BaCdCu2O4 (Cmmm)

BaCdCu2O4 was modelled from BaCu3O4 (Cmmm) by replacing 33.3% of the Cu by Cd in an ordered pattern.

The geometry is from r2SCAN (our DFT code, 500 eV cutoff) under symmetry constraints. Values from the hybrid HSE06 (our DFT code), PBEsol (our DFT code) and the machine-learned potential MACE-MPA-0 follow a separate relaxation.

Computing times, on virtual CPUs of a shared AMD EPYC server
Method | k-points | One run
r2SCAN (our DFT code) | 8×8×10 | 1.9 min on 1 CPU
PBEsol (our DFT code) | 8×8×10 | 65 s on 1 CPU
r2SCAN+rVV10 (our DFT code) | 8×8×10 | 81 s on 1 CPU
HISS (our DFT code) | 7×7×8 | 38 s on 8 CPUs
HSE06 (our DFT code) | 7×7×8 | 46 s on 8 CPUs
MACE-MPA-0 | n/a | under 1 s on 1 CPU
PBEsol+DMFT (w2dynamics) | 10×6×6 | not given
One run is the wall time to compute the 8-atom cell from scratch, at fixed geometry with those k-points, plus any analysis of its bands, orbitals and charges, which differs between methods. DMFT's k-points and times are for primitive cells, which can have fewer atoms, and one run covers its bands and all the iterations of its loop.

HSE06 tends to make a metal's bands too wide and its moments too large, so a GGA is often nearer to measurement. The density of states is a broadened average over interpolated bands, and can be 20% or more from the value at the Fermi level itself.

The crystal is orthorhombic (Cmmm). Its primitive cell in POSCAR format:
BaCdCu2O4
1.0
2.8852 -5.746 0
2.8852 5.746 0
0 0 3.846
O Cd Cu Ba
4 1 2 1
Direct
0.8935 0.62 0.5
0.1065 0.38 0.5
0.62 0.8935 0.5
0.38 0.1065 0.5
0.5 0.5 0.5
0.7494 0.2506 0.5
0.2506 0.7494 0.5
0 0 0

Formation energy (eV/atom): r2SCAN gives −1.252, HSE06 gives −1.013, PBEsol gives −1.123, MACE-MPA-0 gives −1.235
Volume per atom (Å³): r2SCAN gives 15.94, HSE06 gives 16.14, PBEsol gives 15.64, MACE-MPA-0 gives 16.84
Bulk modulus (GPa): HSE06 gives 75, PBEsol gives 77, MACE-MPA-0 gives 64
Density of states within 0.4 eV of E_F (states/eV per atom): r2SCAN gives 0.35, HSE06 gives 0.29, PBEsol gives 0.34
Shear modulus (GPa): HSE06 gives 30, PBEsol gives 32, MACE-MPA-0 gives 33
Debye temperature from elasticity (K): HSE06 gives 303, PBEsol gives 310, MACE-MPA-0 gives 318

It has no band gap in r2SCAN, and the states at the Fermi level are mainly Cu d and O p. It has none in HISS or HSE06 either. The hybrid HSE06 in the program VASP has no result, as it failed a test of convergence. Dynamical mean-field theory (PBEsol+DMFT in w2dynamics; U = 9.4 eV and J = 0.98 eV on Cu d; a static U of 8 eV on O p) describes the paramagnet at 600 K. Such results depend on U and J, and a gap is typically 0.6 eV off. The paramagnet is an insulator, whose states are 50% Cu d just below the gap and 20% just above. It has a gap of about 1.4 eV and unscreened d moments of up to 0.8 μB.

At 0 K, r2SCAN finds no imaginary vibration at the zone centre.